Relaxed structures: MgAu6Ag

One point defect at a time was put into MgAu6Ag: Au vacancy (site 1 of 2); Au vacancy (site 2 of 2); H interstitial. The perfect cell has 24 atoms. Its lattice was held, and the atoms relaxed.

MgAu6Ag (P-6m2), relaxed in r2SCAN:
{"group": "P-6m2", "cell": {"a": 5.793, "c": 4.785}, "sites": [["Ag", "1f", "2/3", "1/3", 0.5], ["Au", "3j", 0.5003, 0.0006, 0], ["Au", "3k", 0.165, 0.33, 0.5], ["Mg", "1a", 0, 0, 0]]}

MgAu6Ag (P-6m2), relaxed in PBEsol:
{"group": "P-6m2", "cell": {"a": 5.738, "c": 4.745}, "sites": [["Ag", "1d", "1/3", "2/3", 0.5], ["Au", "3j", 0.0008, 0.5004, 0], ["Au", "3k", 0.3313, 0.1656, 0.5], ["Mg", "1a", 0, 0, 0]]}

A neutral Au vacancy (site 1 of 2) in MgAu6Ag (P-6m2), 24-atom cell, relaxed in r2SCAN:
23
Lattice="2.8965 -5.0169 4.7851 2.8965 5.0169 4.7851 -5.793 0 4.7851" pbc="T T T"
Au 0.005 -1.647 2.399
Au 1.447 -2.496 4.77
Au -2.92 0.038 4.786
Mg -0.013 0.008 4.785
Au 2.885 -0.005 4.801
Au 1.46 2.55 4.771
Ag 2.932 -1.695 7.1
Au -4.347 0.845 7.145
Au -1.441 -4.175 7.215
Au 1.472 -4.17 7.172
Au -0.008 -1.675 7.211
Au -1.446 0.81 7.183
Au 1.429 0.819 7.172
Ag 0.001 3.344 7.178
Ag -2.859 -1.692 7.256
Au 2.891 -0.015 9.546
Mg -2.855 -4.929 9.569
Au 1.403 -2.507 9.569
Mg -0.056 -0.08 9.571
Au -1.438 2.52 9.595
Au 1.418 2.477 9.585
Au -0.001 -1.681 11.926
Au -1.403 0.81 11.963

A neutral Au vacancy (site 1 of 2) in MgAu6Ag (P-6m2), 24-atom cell, relaxed in PBEsol:
23
Lattice="2.869 -4.9692 4.7446 2.869 4.9692 4.7446 -5.7379 0 4.7446" pbc="T T T"
Au 0.006 -1.639 2.374
Au 1.434 -2.468 4.731
Au -2.886 0.032 4.747
Mg -0.012 0.007 4.745
Au 1.444 2.523 4.732
Au 2.854 -0.007 4.758
Ag 2.899 -1.677 7.05
Au -1.427 -4.137 7.143
Au 1.45 -4.131 7.112
Au -0.008 -1.664 7.142
Au -4.301 0.839 7.092
Au -1.436 0.81 7.122
Au 1.423 0.814 7.116
Ag 0.001 3.312 7.117
Ag -2.836 -1.672 7.184
Mg -2.824 -4.878 9.487
Au 1.399 -2.486 9.487
Mg -0.057 -0.085 9.491
Au 2.867 -0.012 9.469
Au -1.425 2.493 9.509
Au 1.406 2.457 9.501
Au 0.001 -1.665 11.835
Au -1.403 0.81 11.861

A neutral Au vacancy (site 2 of 2) in MgAu6Ag (P-6m2), 24-atom cell, relaxed in r2SCAN:
23
Lattice="2.8965 -5.0169 4.7851 2.8965 5.0169 4.7851 -5.793 0 4.7851" pbc="T T T"
Mg -0.027 0.022 0.061
Au -0.004 -1.623 2.363
Au 1.404 0.815 2.423
Mg -0.032 0.012 4.724
Au -1.426 -2.484 4.774
Au 1.446 -2.538 4.811
Au -2.872 0.017 4.759
Au 1.423 2.523 4.785
Au -1.424 -4.178 7.162
Ag 2.851 -1.764 7.174
Ag -2.894 -1.674 7.178
Au 0.01 -1.694 7.194
Au 1.428 0.819 7.156
Au 4.346 0.805 7.182
Au -1.42 0.851 7.174
Ag 0.056 3.429 7.182
Au -1.458 -2.54 9.582
Au 1.442 -2.518 9.558
Au -2.89 -0.018 9.577
Mg 0.005 -0.003 9.57
Au 2.901 0.01 9.583
Au -1.43 2.512 9.563
Au 0.005 -1.646 11.985

A neutral Au vacancy (site 2 of 2) in MgAu6Ag (P-6m2), 24-atom cell, relaxed in PBEsol:
23
Lattice="2.869 -4.9692 4.7446 2.869 4.9692 4.7446 -5.7379 0 4.7446" pbc="T T T"
Mg -0.032 0.025 0.067
Au 0.004 -1.629 2.35
Au 1.412 0.811 2.394
Au -1.42 -2.467 4.736
Au -2.857 0.013 4.721
Mg -0.038 0.016 4.677
Au 1.413 2.497 4.745
Au 1.429 -2.502 4.768
Au 2.871 -0.015 4.751
Au -1.404 -4.139 7.107
Ag -2.861 -1.661 7.117
Au 0.013 -1.684 7.127
Ag 2.831 -1.739 7.114
Au -1.413 0.842 7.109
Au 1.42 0.814 7.097
Au 4.302 0.803 7.124
Ag 0.053 3.387 7.119
Au -1.443 -2.506 9.498
Au 1.428 -2.488 9.479
Mg 0.003 -0.002 9.489
Au 2.869 0.008 9.5
Au -1.421 2.49 9.482
Au 0.005 -1.637 11.882

A neutral H interstitial in MgAu6Ag (P-6m2), 24-atom cell, relaxed in r2SCAN:
25
Lattice="2.8965 -5.0169 4.7851 2.8965 5.0169 4.7851 -5.793 0 4.7851" pbc="T T T"
Au 0.065 -1.613 2.367
Au -1.38 0.851 2.369
Au -1.257 -2.45 4.731
Au 1.54 -2.494 4.761
Au -2.819 0.015 4.772
Mg 0.076 0.041 4.755
Au -1.386 2.527 4.77
Au 1.474 2.532 4.762
Au -1.376 0.849 7.147
Au 1.496 0.842 7.139
Au -1.391 -4.183 7.205
Ag 2.949 -1.664 7.159
Ag -2.83 -1.642 7.173
Au 0.068 -1.629 7.165
Au -4.288 0.851 7.153
Ag 0.056 3.356 7.17
Au -2.836 0 9.548
Mg 0.053 -0.025 9.522
Au -1.528 2.565 9.52
Mg -2.856 -4.98 9.558
Au -1.388 -2.494 9.551
Au 2.929 -0.001 9.575
H 0.059 2.003 10.07
Au 0.042 -1.612 11.915
Au -1.407 0.829 11.977

A neutral H interstitial in MgAu6Ag (P-6m2), 24-atom cell, relaxed in PBEsol:
25
Lattice="2.869 -4.9692 4.7446 2.869 4.9692 4.7446 -5.7379 0 4.7446" pbc="T T T"
Au 0.055 -1.611 2.339
Au 1.502 -2.467 4.709
Au -1.316 -2.439 4.675
Au -2.799 0.027 4.714
Mg 0.068 0.034 4.703
Au 1.482 2.507 4.711
Au -1.373 -4.137 7.115
Au 1.497 -4.121 7.077
Ag -2.807 -1.6 7.121
Au 0.065 -1.625 7.079
Ag 2.923 -1.643 7.084
Au 1.483 0.84 7.07
Au -4.25 0.851 7.082
Au -1.365 0.852 7.077
Ag 0.054 3.333 7.082
Mg 0.054 -0.035 9.418
Au -1.442 2.531 9.433
Mg -2.822 -4.939 9.463
Au -1.38 -2.467 9.461
Au 1.5 -2.466 9.454
Au -2.811 0.01 9.461
Au 2.912 0.003 9.467
H 0.069 1.962 10.315
Au 0.05 -1.615 11.818
Au -1.394 0.825 11.854
